Relaxed structures: Ti2IrRhNi2Al2

One point defect at a time was put into Ti2IrRhNi2Al2: Al vacancy; Ti-on-Al antisite. The perfect cell has 32 atoms. Its lattice was held, and the atoms relaxed.

Ti2IrRhNi2Al2 (P-4m2), relaxed in r2SCAN:
{"group": "P-4m2", "cell": {"a": 4.217, "c": 6.045}, "sites": [["Al", "2g", 0, 0.5, 0.7516], ["Ir", "1d", 0, 0, 0.5], ["Ni", "1a", 0, 0, 0], ["Ni", "1c", 0.5, 0.5, 0.5], ["Rh", "1b", 0.5, 0.5, 0], ["Ti", "2g", 0, 0.5, 0.2498]]}

Ti2IrRhNi2Al2 (P-4m2), relaxed in PBEsol:
{"group": "P-4m2", "cell": {"a": 4.199, "c": 6.029}, "sites": [["Al", "2g", 0, 0.5, 0.7519], ["Ir", "1d", 0, 0, 0.5], ["Ni", "1a", 0, 0, 0], ["Ni", "1c", 0.5, 0.5, 0.5], ["Rh", "1b", 0.5, 0.5, 0], ["Ti", "2g", 0, 0.5, 0.2499]]}

Ti2IrRhNi2Al2 (P-4m2), relaxed in r2SCAN+rVV10:
{"group": "P-4m2", "cell": {"a": 4.195, "c": 6.059}, "sites": [["Al", "2g", 0, 0.5, 0.7516], ["Ir", "1d", 0, 0, 0.5], ["Ni", "1a", 0, 0, 0], ["Ni", "1c", 0.5, 0.5, 0.5], ["Rh", "1b", 0.5, 0.5, 0], ["Ti", "2g", 0, 0.5, 0.2499]]}

A neutral Al vacancy in Ti2IrRhNi2Al2 (P-4m2), 32-atom cell, relaxed in r2SCAN:
{"group": "Imm2", "cell": {"a": 8.433, "b": 8.433, "c": 12.09}, "sites": [["Al", "2a", 0, 0, 0.126], ["Al", "2b", 0, 0.5, 0.1253], ["Al", "2b", 0, 0.5, 0.626], ["Al", "8e", 0.2496, 0.2503, 0.8743], ["Ir", "4c", 0.2499, 0, 0.0003], ["Ir", "4c", 0.25, 0.5, 0.9997], ["Ni", "4c", 0.2471, 0, 0.2467], ["Ni", "4c", 0.2489, 0.5, 0.251], ["Ni", "4d", 0, 0.2442, 0.003], ["Ni", "4d", 0, 0.2511, 0.4986], ["Rh", "4d", 0, 0.2496, 0.7504], ["Rh", "4d", 0, 0.2498, 0.2496], ["Ti", "2a", 0, 0, 0.3777], ["Ti", "2a", 0, 0, 0.8724], ["Ti", "2b", 0, 0.5, 0.3747], ["Ti", "2b", 0, 0.5, 0.8761], ["Ti", "8e", 0.2458, 0.246, 0.625]]}

A neutral Al vacancy in Ti2IrRhNi2Al2 (P-4m2), 32-atom cell, relaxed in PBEsol:
{"group": "Imm2", "cell": {"a": 8.398, "b": 8.398, "c": 12.059}, "sites": [["Al", "2a", 0, 0, 0.1262], ["Al", "2b", 0, 0.5, 0.1252], ["Al", "2b", 0, 0.5, 0.6264], ["Al", "8e", 0.2494, 0.2505, 0.8742], ["Ir", "4c", 0.2489, 0, 0.5003], ["Ir", "4c", 0.2499, 0.5, 0.5002], ["Ni", "4c", 0.2474, 0, 0.247], ["Ni", "4c", 0.2495, 0, 0.7499], ["Ni", "4d", 0, 0.2447, 0.0028], ["Ni", "4d", 0, 0.2494, 0.4996], ["Rh", "4d", 0, 0.2485, 0.7497], ["Rh", "4d", 0, 0.25, 0.2497], ["Ti", "2a", 0, 0, 0.3774], ["Ti", "2a", 0, 0, 0.8725], ["Ti", "2b", 0, 0.5, 0.3747], ["Ti", "2b", 0, 0.5, 0.8762], ["Ti", "8e", 0.2459, 0.2463, 0.625]]}

A neutral Al vacancy in Ti2IrRhNi2Al2 (P-4m2), 32-atom cell, relaxed in r2SCAN+rVV10:
{"group": "Imm2", "cell": {"a": 8.391, "b": 8.391, "c": 12.119}, "sites": [["Al", "2a", 0, 0, 0.126], ["Al", "2b", 0, 0.5, 0.1252], ["Al", "2b", 0, 0.5, 0.6261], ["Al", "8e", 0.2495, 0.2503, 0.8743], ["Ir", "4c", 0.2496, 0, 0.4996], ["Ir", "4c", 0.25, 0.5, 0.5005], ["Ni", "4c", 0.2474, 0, 0.2464], ["Ni", "4c", 0.2495, 0.5, 0.251], ["Ni", "4d", 0, 0.2449, 0.0032], ["Ni", "4d", 0, 0.2502, 0.4987], ["Rh", "4d", 0, 0.2489, 0.7502], ["Rh", "4d", 0, 0.25, 0.2495], ["Ti", "2a", 0, 0, 0.3771], ["Ti", "2a", 0, 0, 0.8729], ["Ti", "2b", 0, 0.5, 0.3747], ["Ti", "2b", 0, 0.5, 0.8759], ["Ti", "8e", 0.2455, 0.2457, 0.6251]]}

A neutral Ti-on-Al antisite in Ti2IrRhNi2Al2 (P-4m2), 32-atom cell, relaxed in r2SCAN:
32
Lattice="0 8.4334 0 -8.4334 0 0 4.2167 4.2167 6.0449" pbc="T T T"
Ni -4.217 0.026 0.025
Ni -4.217 4.191 0.025
Ni 0 4.266 0.052
Ni 0 8.384 0.052
Ti -4.217 2.108 1.5
Ti 0 2.108 1.485
Al -6.325 4.217 1.501
Al -2.109 4.217 1.501
Ti -4.217 6.325 1.548
Ti 0 6.325 1.507
Al -6.325 8.433 1.501
Al -2.109 8.433 1.501
Ni -6.26 2.108 2.973
Ni -2.173 2.108 2.973
Ir -4.217 4.226 3.026
Ni -2.056 6.325 2.986
Ni 2.056 6.325 2.986
Ir -4.217 8.424 3.026
Ir 0 4.17 3.071
Ir 0 8.48 3.071
Ti -2.135 4.244 4.534
Ti 2.135 4.244 4.534
Al -4.217 6.325 4.543
Ti -2.135 8.406 4.534
Ti 2.135 8.406 4.534
Al -4.217 10.542 4.543
Ti 0 10.542 4.535
Al 0 6.325 4.551
Rh -2.121 6.325 6.041
Rh 2.121 6.325 6.041
Rh -2.053 10.542 6.009
Rh 2.053 10.542 6.009

A neutral Ti-on-Al antisite in Ti2IrRhNi2Al2 (P-4m2), 32-atom cell, relaxed in PBEsol:
32
Lattice="0 8.3975 0 -8.3975 0 0 4.1988 4.1988 6.0293" pbc="T T T"
Ni -4.199 0.023 0.025
Ni -4.199 4.175 0.025
Ni 0 4.243 0.044
Ni 0 8.354 0.044
Ti -4.199 2.099 1.496
Ti 0 2.099 1.485
Al -6.299 4.201 1.495
Al -2.099 4.201 1.495
Ti -4.199 6.298 1.542
Ti 0 6.298 1.504
Al -6.299 8.395 1.495
Al -2.099 8.395 1.495
Ni -6.235 2.099 2.966
Ni -2.163 2.099 2.966
Ir -4.199 4.207 3.018
Ni -2.055 6.298 2.983
Ni 2.055 6.298 2.983
Ir -4.199 8.39 3.018
Ir 0 4.153 3.062
Ir 0 8.444 3.062
Ti -2.124 4.224 4.522
Ti 2.124 4.224 4.522
Al -4.199 6.298 4.534
Al 0 6.298 4.542
Ti -2.124 8.372 4.522
Ti 2.124 8.372 4.522
Al -4.199 10.497 4.535
Ti 0 10.497 4.523
Rh -2.111 6.298 6.028
Rh 2.111 6.298 6.028
Rh -2.045 10.497 5.994
Rh 2.045 10.497 5.994

A neutral Ti-on-Al antisite in Ti2IrRhNi2Al2 (P-4m2), 32-atom cell, relaxed in r2SCAN+rVV10:
32
Lattice="0 8.391 0 -8.391 0 0 4.1955 4.1955 6.0595" pbc="T T T"
Ni -4.195 0.023 0.029
Ni -4.195 4.172 0.029
Ni 0 4.241 0.049
Ni 0 8.345 0.049
Ti -4.195 2.098 1.504
Ti 0 2.098 1.491
Al -6.293 4.197 1.505
Al -2.098 4.197 1.505
Ti 0 6.293 1.509
Al -6.293 8.389 1.505
Al -2.098 8.389 1.505
Ti -4.195 6.293 1.551
Ni -6.233 2.098 2.976
Ni -2.158 2.098 2.976
Ir -4.195 4.205 3.034
Ni -2.046 6.293 2.992
Ni 2.046 6.293 2.992
Ir -4.195 8.382 3.034
Ir 0 4.152 3.077
Ir 0 8.435 3.077
Ti -2.124 4.222 4.545
Ti 2.124 4.222 4.545
Ti -2.124 8.364 4.545
Ti 2.124 8.364 4.545
Ti 0 10.489 4.546
Al -4.195 6.293 4.554
Al 0 6.293 4.564
Al -4.195 10.489 4.553
Rh -2.045 10.489 6.024
Rh 2.045 10.489 6.024
Rh -2.111 6.293 6.058
Rh 2.111 6.293 6.058
